Computed properties of Rb2TaNbO6 (Pm)

Rb2TaNbO6 was modelled from K2TaNbO6 (Pm; itself made from KNbO3 by substitution) by replacing K by Rb.

Method
The geometry is from PBEsol (VASP, 520 eV cutoff) under symmetry constraints. Single-point runs followed with the hybrid PBE0@PBE (GPAW). Values from the machine-learned potential MACE-MPA-0+D3(BJ) follow a separate relaxation.

Computing times, on virtual CPUs of a shared server
Method | k-points | One run
PBEsol (VASP) | 6×6×3 | not given
SCAN (VASP) | 6×6×3 | not given
PBE0@PBE (GPAW) | 3×3×2 | 2.8 min on 2 CPUs
MACE-MPA-0+D3(BJ) | n/a | under 1 s on 1 CPU
One run is the wall time to compute the 10-atom cell from scratch, at fixed geometry with those k-points, plus any analysis of its bands, orbitals and charges, which differs between methods.

The PBE0@PBE k-mesh misses a band edge, which was reached by a step of 0.23 eV along the PBEsol bands.

Structure
The crystal is monoclinic (Pm). Its primitive cell in POSCAR format:
Rb2TaNbO6
1.0
4.0645 0 0.0027
0 4.0069 0
-0.0234 0 8.1384
O Rb Nb Ta
6 2 1 1
Direct
0.0264 0 0.7328
0.5306 0 0.9864
0.0273 0.5 0.9847
0.0263 0 0.2328
0.5373 0 0.487
0.031 0.5 0.4859
0.5158 0.5 0.7415
0.5167 0.5 0.2425
0.9975 0 0.4996
0.0072 0 0.9988

Ta has 6 O at 1.91 to 2.17 Å; Nb has 6 O at 1.87 to 2.20 Å.

Stability
At 0 K, MACE-MPA-0+D3(BJ) finds it unstable, with imaginary vibration at the zone centre (down to 98i cm⁻¹).

Properties
Band gap (eV): PBEsol gives 2.04, PBE0@PBE gives 4.60
Formation energy (eV/atom): PBEsol gives −2.631, MACE-MPA-0+D3(BJ) gives −2.685
Volume per atom (Å³): PBEsol gives 13.25, MACE-MPA-0+D3(BJ) gives 13.69
Harmonic-mean electron mass (m_e): PBEsol gives 0.533

In PBEsol the gap is indirect; the valence edge is mainly O p; the conduction edge is mainly Nb d and Ta d. Local-orbital PBE in the program CP2K has no result, as its relaxation didn't settle in 14 steps.